Relaxed structures: ScTlSnBr6

A uniaxial stress strained ScTlSnBr6 along [1-100]. Positive strain is tensile. The atoms and the rest of the lattice relaxed, so that the only stress is the imposed one.

ScTlSnBr6 (P312), relaxed in PBEsol:
{"group": "P312", "cell": {"a": 7.278, "c": 6.836}, "sites": [["Br", "6l", 0.031, 0.3823, 0.273], ["Sc", "1d", "1/3", "2/3", 0.5], ["Sn", "1f", "2/3", "1/3", 0.5], ["Tl", "1a", 0, 0, 0]]}

ScTlSnBr6 (P312), relaxed in r2SCAN+rVV10:
{"group": "P312", "cell": {"a": 7.332, "c": 6.729}, "sites": [["Br", "6l", 0.0305, 0.3843, 0.2675], ["Sc", "1d", "1/3", "2/3", 0.5], ["Sn", "1f", "2/3", "1/3", 0.5], ["Tl", "1a", 0, 0, 0]]}

ScTlSnBr6 (P312), -1.5% uniaxial strain along [1-100], relaxed in r2SCAN:
{"group": "C2", "cell": {"a": 7.439, "b": 12.553, "c": 7.0, "beta": 90.54}, "sites": [["Br", "4c", 0.1358, 0.486, 0.7225], ["Br", "4c", 0.1633, 0.189, 0.7217], ["Br", "4c", 0.2146, 0.825, 0.7264], ["Sc", "2b", 0, 0.3324, 0.5], ["Sn", "2b", 0, 0.6683, 0.5], ["Tl", "2a", 0, 0.9994, 0]]}

ScTlSnBr6 (P312), -1.5% uniaxial strain along [1-100], relaxed in PBEsol:
{"group": "C2", "cell": {"a": 7.352, "b": 12.417, "c": 6.862, "beta": 90.5}, "sites": [["Br", "4c", 0.1357, 0.4858, 0.7258], ["Br", "4c", 0.1632, 0.1889, 0.7246], ["Br", "4c", 0.2135, 0.825, 0.7291], ["Sc", "2b", 0, 0.3325, 0.5], ["Sn", "2b", 0, 0.6686, 0.5], ["Tl", "2a", 0, 0.9995, 0]]}

ScTlSnBr6 (P312), -1.5% uniaxial strain along [1-100], relaxed in r2SCAN+rVV10:
{"group": "C2", "cell": {"a": 7.424, "b": 12.509, "c": 6.742, "beta": 90.66}, "sites": [["Br", "4c", 0.1331, 0.4864, 0.7317], ["Br", "4c", 0.1653, 0.1897, 0.73], ["Br", "4c", 0.216, 0.8238, 0.7351], ["Sc", "2b", 0, 0.3324, 0.5], ["Sn", "2b", 0, 0.6687, 0.5], ["Tl", "2a", 0, 0.999, 0]]}

ScTlSnBr6 (P312), -0.75% uniaxial strain along [1-100], relaxed in r2SCAN:
{"group": "C2", "cell": {"a": 7.399, "b": 12.649, "c": 6.99, "beta": 90.28}, "sites": [["Br", "4c", 0.1345, 0.4852, 0.7232], ["Br", "4c", 0.1617, 0.1901, 0.7228], ["Br", "4c", 0.2107, 0.8247, 0.725], ["Sc", "2b", 0, 0.3329, 0.5], ["Sn", "2b", 0, 0.6674, 0.5], ["Tl", "2a", 0, 0.9997, 0]]}

ScTlSnBr6 (P312), -0.75% uniaxial strain along [1-100], relaxed in PBEsol:
{"group": "C2", "cell": {"a": 7.315, "b": 12.512, "c": 6.849, "beta": 90.25}, "sites": [["Br", "4c", 0.1344, 0.4851, 0.7265], ["Br", "4c", 0.1617, 0.19, 0.7258], ["Br", "4c", 0.2101, 0.8247, 0.728], ["Sc", "2b", 0, 0.3329, 0.5], ["Sn", "2b", 0, 0.6676, 0.5], ["Tl", "2a", 0, 0.9997, 0]]}

ScTlSnBr6 (P312), -0.75% uniaxial strain along [1-100], relaxed in r2SCAN+rVV10:
{"group": "C2", "cell": {"a": 7.378, "b": 12.604, "c": 6.735, "beta": 90.34}, "sites": [["Br", "4c", 0.132, 0.4856, 0.7322], ["Br", "4c", 0.1635, 0.1909, 0.7312], ["Br", "4c", 0.2117, 0.8235, 0.7337], ["Sc", "2b", 0, 0.3329, 0.5], ["Sn", "2b", 0, 0.6676, 0.5], ["Tl", "2a", 0, 0.9995, 0]]}

ScTlSnBr6 (P312), +0.75% uniaxial strain along [1-100], relaxed in r2SCAN:
{"group": "C2", "cell": {"a": 7.32, "b": 12.84, "c": 6.965, "beta": 90.27}, "sites": [["Br", "4c", 0.1319, 0.5163, 0.2755], ["Br", "4c", 0.1585, 0.8077, 0.275], ["Br", "4c", 0.2032, 0.176, 0.277], ["Sc", "2b", 0, 0.6662, 0.5], ["Sn", "2b", 0, 0.334, 0.5], ["Tl", "2a", 0, 0.9997, 0]]}

ScTlSnBr6 (P312), +0.75% uniaxial strain along [1-100], relaxed in PBEsol:
{"group": "C2", "cell": {"a": 7.242, "b": 12.701, "c": 6.822, "beta": 90.25}, "sites": [["Br", "4c", 0.132, 0.5161, 0.2725], ["Br", "4c", 0.1587, 0.8078, 0.2718], ["Br", "4c", 0.2033, 0.176, 0.2738], ["Sc", "2b", 0, 0.6663, 0.5], ["Sn", "2b", 0, 0.3342, 0.5], ["Tl", "2a", 0, 0.9998, 0]]}

ScTlSnBr6 (P312), +0.75% uniaxial strain along [1-100], relaxed in r2SCAN+rVV10:
{"group": "C2", "cell": {"a": 7.288, "b": 12.794, "c": 6.722, "beta": 90.33}, "sites": [["Br", "4c", 0.1299, 0.516, 0.2673], ["Br", "4c", 0.1598, 0.8067, 0.2664], ["Br", "4c", 0.2034, 0.1773, 0.2686], ["Sc", "2b", 0, 0.6662, 0.5], ["Sn", "2b", 0, 0.3342, 0.5], ["Tl", "2a", 0, 0.9996, 0]]}

ScTlSnBr6 (P312), +1.5% uniaxial strain along [1-100], relaxed in r2SCAN:
{"group": "C2", "cell": {"a": 7.282, "b": 12.936, "c": 6.951, "beta": 90.54}, "sites": [["Br", "4c", 0.1308, 0.517, 0.275], ["Br", "4c", 0.1569, 0.8066, 0.2738], ["Br", "4c", 0.1997, 0.1765, 0.2777], ["Sc", "2b", 0, 0.6658, 0.5], ["Sn", "2b", 0, 0.3345, 0.5], ["Tl", "2a", 0, 0.9995, 0]]}

ScTlSnBr6 (P312), +1.5% uniaxial strain along [1-100], relaxed in PBEsol:
{"group": "C2", "cell": {"a": 7.207, "b": 12.796, "c": 6.806, "beta": 90.51}, "sites": [["Br", "4c", 0.1309, 0.5167, 0.2721], ["Br", "4c", 0.1572, 0.8067, 0.2705], ["Br", "4c", 0.2, 0.1765, 0.2745], ["Sc", "2b", 0, 0.6659, 0.5], ["Sn", "2b", 0, 0.3349, 0.5], ["Tl", "2a", 0, 0.9996, 0]]}

ScTlSnBr6 (P312), +1.5% uniaxial strain along [1-100], relaxed in r2SCAN+rVV10:
{"group": "C2", "cell": {"a": 7.243, "b": 12.889, "c": 6.714, "beta": 90.68}, "sites": [["Br", "4c", 0.129, 0.5168, 0.2672], ["Br", "4c", 0.1579, 0.8056, 0.2652], ["Br", "4c", 0.1994, 0.1777, 0.2694], ["Sc", "2b", 0, 0.6658, 0.5], ["Sn", "2b", 0, 0.3349, 0.5], ["Tl", "2a", 0, 0.9992, 0]]}

ScTlSnBr6 (P312), +1.5% uniaxial strain along [1-100], other dimensions held, relaxed in r2SCAN:
{"group": "C2", "cell": {"a": 7.358, "b": 12.936, "c": 6.979, "beta": 90.0}, "sites": [["Br", "4c", 0.1314, 0.5167, 0.2764], ["Br", "4c", 0.1593, 0.8073, 0.2761], ["Br", "4c", 0.204, 0.1761, 0.2787], ["Sc", "2b", 0, 0.6663, 0.5], ["Sn", "2b", 0, 0.3338, 0.5], ["Tl", "2a", 0, 0.9997, 0]]}

ScTlSnBr6 (P312), +1.5% uniaxial strain along [1-100], other dimensions held, relaxed in PBEsol:
{"group": "C2", "cell": {"a": 7.278, "b": 12.796, "c": 6.836, "beta": 90.0}, "sites": [["Br", "4c", 0.1315, 0.5164, 0.2735], ["Br", "4c", 0.1594, 0.8074, 0.273], ["Br", "4c", 0.2039, 0.1761, 0.2757], ["Sc", "2b", 0, 0.6663, 0.5], ["Sn", "2b", 0, 0.3341, 0.5], ["Tl", "2a", 0, 0.9998, 0]]}

ScTlSnBr6 (P312), +1.5% uniaxial strain along [1-100], other dimensions held, relaxed in r2SCAN+rVV10:
{"group": "C2", "cell": {"a": 7.332, "b": 12.889, "c": 6.729, "beta": 90.0}, "sites": [["Br", "4c", 0.1293, 0.5164, 0.2679], ["Br", "4c", 0.1606, 0.8065, 0.2675], ["Br", "4c", 0.2044, 0.1771, 0.2704], ["Sc", "2b", 0, 0.6663, 0.5], ["Sn", "2b", 0, 0.334, 0.5], ["Tl", "2a", 0, 0.9996, 0]]}
